Relaxed structures: W3S4Se2

In W3S4Se2, every W atom was replaced by Ti or Re. Each began in the structure of W3S4Se2, and the atoms and the lattice relaxed within its symmetry.

W3S4Se2 (P3m1), unstable to distortion according to a learned potential, relaxed in r2SCAN+D3(BJ) (VASP):
{"group": "P3m1", "cell": {"a": 3.209, "c": 19.499}, "sites": [["S", "1a", 0, 0, 0.5914], ["S", "1a", 0, 0, 0.7502], ["S", "1b", "1/3", "2/3", 0.275], ["S", "1b", "1/3", "2/3", 0.4337], ["Se", "1b", "1/3", "2/3", 0.0855], ["Se", "1b", "1/3", "2/3", 0.9112], ["W", "1a", 0, 0, 0.3544], ["W", "1a", 0, 0, 0.9983], ["W", "1b", "1/3", "2/3", 0.6708]]}

W3S4Se2 (P3m1), unstable to distortion according to a learned potential, relaxed in rev-vdW-DF2 (VASP):
{"group": "P3m1", "cell": {"a": 3.211, "c": 19.541}, "sites": [["S", "1a", 0, 0, 0.5907], ["S", "1a", 0, 0, 0.7507], ["S", "1b", "1/3", "2/3", 0.275], ["S", "1b", "1/3", "2/3", 0.435], ["Se", "1b", "1/3", "2/3", 0.0859], ["Se", "1b", "1/3", "2/3", 0.9097], ["W", "1a", 0, 0, 0.355], ["W", "1a", 0, 0, 0.9978], ["W", "1b", "1/3", "2/3", 0.6707]]}

Ti3S4Se2 (P3m1), unstable to distortion according to a learned potential, relaxed in r2SCAN+D3(BJ) (VASP):
{"group": "P3m1", "cell": {"a": 3.378, "c": 18.807}, "sites": [["S", "1a", 0, 0, 0.5916], ["S", "1a", 0, 0, 0.7492], ["S", "1b", "1/3", "2/3", 0.2745], ["S", "1b", "1/3", "2/3", 0.4322], ["Se", "1b", "1/3", "2/3", 0.0862], ["Se", "1b", "1/3", "2/3", 0.9134], ["Ti", "1a", 0, 0, 0.3532], ["Ti", "1a", 0, 0, 0.9999], ["Ti", "1b", "1/3", "2/3", 0.6703]]}

Ti3S4Se2 (P3m1), unstable to distortion according to a learned potential, relaxed in rev-vdW-DF2 (VASP):
{"group": "P3m1", "cell": {"a": 3.376, "c": 18.497}, "sites": [["S", "1a", 0, 0, 0.5895], ["S", "1a", 0, 0, 0.7505], ["S", "1b", "1/3", "2/3", 0.2724], ["S", "1b", "1/3", "2/3", 0.4334], ["Se", "1b", "1/3", "2/3", 0.0894], ["Se", "1b", "1/3", "2/3", 0.912], ["Ti", "1a", 0, 0, 0.001], ["Ti", "1a", 0, 0, 0.3527], ["Ti", "1b", "1/3", "2/3", 0.6697]]}

Re3S4Se2 (P3m1), unstable to distortion according to a learned potential, relaxed in rev-vdW-DF2 (VASP):
{"group": "P3m1", "cell": {"a": 3.175, "c": 19.167}, "sites": [["Re", "1a", 0, 0, 0.3555], ["Re", "1a", 0, 0, 0.9995], ["Re", "1b", "1/3", "2/3", 0.6683], ["S", "1a", 0, 0, 0.5864], ["S", "1a", 0, 0, 0.7495], ["S", "1b", "1/3", "2/3", 0.2743], ["S", "1b", "1/3", "2/3", 0.4376], ["Se", "1b", "1/3", "2/3", 0.0919], ["Se", "1b", "1/3", "2/3", 0.9075]]}

Ti3S4Se2 (P3m1), held on the lattice of W3S4Se2, relaxed in r2SCAN+D3(BJ) (VASP):
{"group": "P3m1", "cell": {"a": 3.21, "c": 19.505}, "sites": [["S", "1a", 0, 0, 0.5925], ["S", "1a", 0, 0, 0.749], ["S", "1b", "1/3", "2/3", 0.2741], ["S", "1b", "1/3", "2/3", 0.4306], ["Se", "1b", "1/3", "2/3", 0.0866], ["Se", "1b", "1/3", "2/3", 0.9142], ["Ti", "1a", 0, 0, 0.0004], ["Ti", "1a", 0, 0, 0.3524], ["Ti", "1b", "1/3", "2/3", 0.6706]]}

Ti3S4Se2 (P3m1), held on the lattice of W3S4Se2, relaxed in rev-vdW-DF2 (VASP):
{"group": "P3m1", "cell": {"a": 3.211, "c": 19.541}, "sites": [["S", "1a", 0, 0, 0.5919], ["S", "1a", 0, 0, 0.7493], ["S", "1b", "1/3", "2/3", 0.2738], ["S", "1b", "1/3", "2/3", 0.4312], ["Se", "1b", "1/3", "2/3", 0.0883], ["Se", "1b", "1/3", "2/3", 0.9125], ["Ti", "1a", 0, 0, 0.0003], ["Ti", "1a", 0, 0, 0.3526], ["Ti", "1b", "1/3", "2/3", 0.6704]]}
